Computed properties of Hf2Zr2TiSe10 (R3m)

This crystal was modelled from Hf2Zr2TiO10 (R3m; itself made from HfO2 by substitution) by replacing O by Se.

The geometry is from r2SCAN (VASP, 520 eV cutoff) under symmetry constraints. Values from PBEsol (VASP) and the machine-learned potential MACE-MPA-0 follow a separate relaxation.

Computing times, on virtual CPUs of a shared Intel Xeon server
Method | k-points | One run
r2SCAN (VASP) | 8×8×8 | 6.8 min on 16 CPUs
PBEsol (VASP) | 8×8×8 | 6.1 min on 16 CPUs
MACE-MPA-0 | n/a | under 1 s on 1 CPU
One run is the wall time to compute the 15-atom cell from scratch, at fixed geometry with those k-points, plus any analysis of its bands, orbitals and charges, which differs between methods.

The cell's proportions changed by 34% as it relaxed. A machine-learned potential finds that this structure, once disturbed, distorts and gains at least 319 meV per atom. The density of states is a broadened average over interpolated bands, and can be 20% or more from the value at the Fermi level itself.

Formation energy (eV/atom): r2SCAN gives −1.117, PBEsol gives −1.005, MACE-MPA-0 gives −1.021
Volume per atom (Å³): r2SCAN gives 21.80, PBEsol gives 20.68, MACE-MPA-0 gives 21.64
Bulk modulus (GPa): MACE-MPA-0 gives 85
Density of states within 0.4 eV of E_F (states/eV per atom): r2SCAN gives 0.40, PBEsol gives 0.46

It has no band gap in r2SCAN, and the states at the Fermi level are mainly Ti d, Zr d and Se p.

At 0 K, MACE-MPA-0 finds no imaginary vibration in a supercell of 60 atoms.

data_Hf2Zr2TiSe10
_symmetry_space_group_name_H-M 'R3m'
_symmetry_Int_Tables_number 160
_cell_length_a 4.964
_cell_length_b 4.964
_cell_length_c 45.988
_cell_angle_alpha 90
_cell_angle_beta 90
_cell_angle_gamma 120
loop_
_atom_site_label
_atom_site_fract_x
_atom_site_fract_y
_atom_site_fract_z
Se1 0 0 0.9447
Se2 0 0 0.6594
Se3 0 0 0.542
Se4 0 0 0.2569
Se5 0 0 0.1417
Se6 0 0 0.8567
Se7 0 0 0.739
Se8 0 0 0.4547
Se9 0 0 0.3446
Se10 0 0 0.0603
Ti1 0 0 0.3998
Zr1 0 0 0.6006
Zr2 0 0 0.7976
Hf1 0 0 0.0025
Hf2 0 0 0.1993